Relaxed structures: Zr2Ir3PtSi4

In Zr2Ir3PtSi4, one Zr atom in 6 was replaced by Ti or Hf. All runs used one cell of 30 atoms, in which the atoms and the lattice relaxed.

Zr2Ir3PtSi4 (C222), relaxed in r2SCAN:
{"group": "C222", "cell": {"a": 5.611, "b": 5.613, "c": 10.022}, "sites": [["Ir", "2a", 0, 0, 0], ["Ir", "4k", 0.25, 0.25, 0.3702], ["Pt", "2b", 0, 0.5, 0], ["Si", "2c", 0, 0.5, 0.5], ["Si", "2d", 0, 0, 0.5], ["Si", "4k", 0.25, 0.25, 0.1413], ["Zr", "4k", 0.25, 0.25, 0.7523]]}

Zr2Ir3PtSi4 (C222), relaxed in PBEsol:
{"group": "C222", "cell": {"a": 5.606, "b": 5.609, "c": 9.929}, "sites": [["Ir", "2a", 0, 0, 0], ["Ir", "4k", 0.25, 0.25, 0.371], ["Pt", "2b", 0, 0.5, 0], ["Si", "2c", 0, 0.5, 0.5], ["Si", "2d", 0, 0, 0.5], ["Si", "4k", 0.25, 0.25, 0.1411], ["Zr", "4k", 0.25, 0.25, 0.7493]]}

Zr2Ir3PtSi4 (C222), relaxed in HSE06:
{"group": "C222", "cell": {"a": 5.6, "b": 5.603, "c": 9.954}, "sites": [["Ir", "2a", 0, 0, 0], ["Ir", "4k", 0.25, 0.25, 0.371], ["Pt", "2b", 0, 0.5, 0], ["Si", "2c", 0, 0.5, 0.5], ["Si", "2d", 0, 0, 0.5], ["Si", "4k", 0.25, 0.25, 0.1415], ["Zr", "4k", 0.25, 0.25, 0.7503]]}

Zr2Ir3PtSi4 (C222), relaxed in HSE12s:
{"group": "C222", "cell": {"a": 5.589, "b": 5.592, "c": 9.933}, "sites": [["Ir", "2a", 0, 0, 0], ["Ir", "4k", 0.25, 0.25, 0.3711], ["Pt", "2b", 0, 0.5, 0], ["Si", "2c", 0, 0.5, 0.5], ["Si", "2d", 0, 0, 0.5], ["Si", "4k", 0.25, 0.25, 0.1414], ["Zr", "4k", 0.25, 0.25, 0.7499]]}

Ti substituting for Zr in Zr2Ir3PtSi4 (C222), 1 in 6, relaxed in r2SCAN:
30
Lattice="-3.9417 3.9417 0 -7.8836 -3.9418 0 0 0 10.1" pbc="T T T"
Ir -7.883 -3.941 0.012
Pt -5.911 -1.972 0.008
Ir -7.884 -0.001 0.012
Ir -3.942 0 0.008
Pt -5.913 1.971 0.01
Pt -1.973 1.972 0.008
Si -9.854 0 1.434
Si -5.924 -0.012 1.437
Si -1.96 0.012 1.437
Ti -7.884 -1.971 2.335
Zr -3.938 -1.968 2.489
Zr -3.945 1.968 2.489
Ir -9.854 0 3.717
Ir -5.938 -0.025 3.728
Ir -1.946 0.025 3.728
Si -3.942 0 5.031
Si -5.913 1.971 5.031
Si -7.867 -3.919 5.056
Si -9.832 -1.954 5.055
Si -5.935 -1.988 5.055
Si -7.9 -0.023 5.056
Ir -7.884 -1.971 6.412
Ir -7.885 1.969 6.362
Ir -3.941 1.972 6.362
Zr -9.854 0 7.639
Zr -5.913 0.001 7.628
Zr -1.971 -0.001 7.628
Si -7.884 -1.971 8.695
Si -3.939 -1.97 8.668
Si -3.944 1.97 8.668

Ti substituting for Zr in Zr2Ir3PtSi4 (C222), 1 in 6, relaxed in PBEsol:
30
Lattice="-3.9387 3.9388 0 -7.8779 -3.9393 0 0 0 10.0071" pbc="T T T"
Pt -5.907 -1.971 0.007
Ir -7.879 -0.001 0.011
Ir -3.939 0 0.007
Ir 0.001 0 0.011
Pt -5.908 1.969 0.008
Pt -1.971 1.971 0.007
Si -9.847 0 1.42
Si -5.918 -0.011 1.421
Si -1.959 0.011 1.421
Ti -7.878 -1.97 2.37
Zr -3.933 -1.965 2.496
Zr -3.944 1.965 2.496
Ir -9.847 0 3.692
Ir -5.932 -0.025 3.701
Ir -1.945 0.025 3.701
Si -7.863 -3.919 5.01
Si -9.828 -1.955 5.01
Si -5.928 -1.985 5.01
Si -7.893 -0.02 5.01
Si -3.939 0 4.983
Si -5.908 1.969 4.983
Ir -7.878 -1.97 6.345
Ir -3.939 -1.97 6.296
Ir -3.939 1.97 6.296
Zr -9.847 0 7.53
Zr -5.907 0.001 7.524
Zr -1.971 -0.002 7.524
Si -7.878 -1.97 8.616
Si -3.937 -1.969 8.59
Si -3.941 1.969 8.59

Ti substituting for Zr in Zr2Ir3PtSi4 (C222), 1 in 6, relaxed in HSE06:
30
Lattice="-3.9359 3.9354 0 -7.8729 -3.9365 0 0 0 10.0244" pbc="T T T"
Pt -5.902 -1.97 0.007
Ir -7.873 -0.001 0.012
Ir -3.936 0 0.008
Ir 0 0 0.012
Pt -5.904 1.967 0.009
Pt -1.971 1.969 0.007
Si -9.841 -0.001 1.424
Si -5.917 -0.014 1.426
Si -1.955 0.013 1.426
Ti -7.873 -1.969 2.362
Zr -3.929 -1.961 2.494
Zr -3.943 1.961 2.494
Ir -9.841 -0.001 3.695
Ir -5.935 -0.031 3.707
Ir -1.938 0.031 3.707
Si -7.853 -3.913 5.021
Si -5.927 -1.988 5.021
Si -9.819 -1.949 5.021
Si -7.893 -0.024 5.021
Si -3.936 0 4.988
Si -5.904 1.967 4.987
Ir -7.871 1.967 6.303
Ir -3.937 1.968 6.303
Ir -7.873 -1.969 6.359
Zr -5.903 0 7.545
Zr -1.97 -0.001 7.545
Zr -9.841 -0.001 7.554
Si -7.873 -1.969 8.631
Si -3.934 -1.967 8.6
Si -3.939 1.967 8.6

Hf substituting for Zr in Zr2Ir3PtSi4 (C222), 1 in 6, relaxed in r2SCAN:
30
Lattice="-3.9542 3.9524 0 -7.9113 -3.9553 0 0 0 10.0739" pbc="T T T"
Pt -5.931 -1.978 0.004
Ir -7.91 -0.003 0.009
Ir -3.955 -0.001 0
Ir -0.001 0.001 0.009
Pt -1.979 1.976 0.004
Si -9.888 -0.002 1.427
Si -5.932 -0.001 1.427
Si -1.978 -0.001 1.427
Hf -7.911 -1.979 2.444
Zr -3.953 -1.975 2.478
Zr -3.957 1.974 2.478
Ir -9.888 -0.002 3.715
Ir -5.946 -0.016 3.72
Ir -1.965 0.014 3.72
Si -7.905 -3.946 5.041
Si -9.88 -1.972 5.043
Si -5.942 -1.986 5.043
Si -7.917 -0.012 5.041
Si -3.955 -0.001 5.025
Si -5.932 1.975 5.024
Ir -3.954 -1.977 6.344
Ir -3.956 1.975 6.344
Ir -7.911 -1.979 6.369
Zr -9.888 -0.002 7.608
Zr -5.933 -0.003 7.601
Zr -1.978 0.001 7.601
Si -3.954 -1.977 8.643
Si -3.956 1.975 8.643
Si -7.911 -1.979 8.658
Pt -5.932 1.975 10.073

Hf substituting for Zr in Zr2Ir3PtSi4 (C222), 1 in 6, relaxed in PBEsol:
30
Lattice="-3.953 3.9509 0 -7.9088 -3.9536 0 0 0 9.9744" pbc="T T T"
Pt -5.929 -1.978 0.003
Ir -7.907 -0.002 0.009
Ir -3.954 -0.001 -0.001
Ir -0.001 0.001 0.009
Pt -1.979 1.976 0.003
Si -9.885 -0.002 1.41
Si -5.929 0 1.41
Si -1.979 -0.001 1.41
Hf -7.908 -1.978 2.464
Zr -3.95 -1.973 2.488
Zr -3.957 1.972 2.488
Ir -9.885 -0.002 3.688
Ir -5.944 -0.016 3.692
Ir -1.964 0.014 3.692
Si -7.903 -3.946 4.992
Si -9.879 -1.971 4.995
Si -5.938 -1.984 4.995
Si -7.914 -0.009 4.992
Si -3.954 -0.001 4.974
Si -5.93 1.975 4.973
Ir -7.908 -1.978 6.296
Ir -3.951 -1.975 6.273
Ir -3.957 1.973 6.273
Zr -9.885 -0.002 7.494
Zr -5.93 -0.002 7.49
Zr -1.978 0 7.49
Si -7.908 -1.978 8.575
Si -7.906 1.974 8.56
Si -3.955 1.975 8.56
Pt -5.93 1.975 9.972

Hf substituting for Zr in Zr2Ir3PtSi4 (C222), 1 in 6, relaxed in HSE06:
30
Lattice="-3.952 3.9499 0 -7.9075 -3.9534 0 0 0 9.9873" pbc="T T T"
Pt -5.928 -1.977 0.002
Ir -7.906 -0.003 0.007
Ir -3.953 -0.001 0
Ir -0.001 0.001 0.007
Pt -1.978 1.975 0.002
Si -9.883 -0.003 1.414
Si -5.928 0 1.415
Si -1.978 -0.002 1.415
Hf -7.907 -1.978 2.465
Zr -3.951 -1.975 2.486
Zr -3.955 1.972 2.486
Ir -9.883 -0.003 3.695
Ir -5.94 -0.014 3.699
Ir -1.966 0.012 3.699
Si -7.903 -3.947 4.998
Si -9.878 -1.973 5
Si -5.936 -1.983 5
Si -7.911 -0.009 4.998
Si -3.953 -0.001 4.982
Si -5.929 1.974 4.982
Ir -7.907 -1.978 6.3
Ir -3.951 -1.975 6.28
Ir -3.955 1.973 6.28
Zr -9.883 -0.003 7.509
Zr -5.929 -0.003 7.506
Zr -1.977 0 7.506
Si -7.907 -1.978 8.581
Si -3.953 -1.976 8.568
Si -3.954 1.974 8.568
Pt -5.929 1.974 9.986

Hf substituting for Zr in Zr2Ir3PtSi4 (C222), 1 in 6, relaxed in HSE12s:
30
Lattice="-3.9441 3.942 0 -7.8913 -3.945 0 0 0 9.966" pbc="T T T"
Pt -5.916 -1.973 0.002
Ir -7.89 -0.003 0.007
Ir -3.945 -0.001 0
Ir -0.001 0.001 0.007
Pt -1.974 1.971 0.002
Si -9.863 -0.003 1.411
Si -5.916 0 1.411
Si -1.974 -0.002 1.411
Hf -7.891 -1.974 2.462
Zr -3.943 -1.971 2.483
Zr -3.947 1.969 2.483
Ir -9.863 -0.003 3.688
Ir -5.928 -0.013 3.691
Ir -1.963 0.011 3.691
Si -7.887 -3.939 4.987
Si -9.858 -1.969 4.989
Si -5.924 -1.978 4.989
Si -7.895 -0.008 4.987
Si -3.945 -0.001 4.973
Si -5.917 1.97 4.973
Ir -7.891 -1.974 6.286
Ir -3.943 -1.971 6.266
Ir -3.947 1.969 6.266
Zr -9.863 -0.003 7.49
Zr -5.918 -0.003 7.487
Zr -1.973 0 7.487
Si -7.891 -1.974 8.563
Si -3.945 -1.972 8.551
Si -3.946 1.97 8.551
Pt -5.917 1.97 9.965
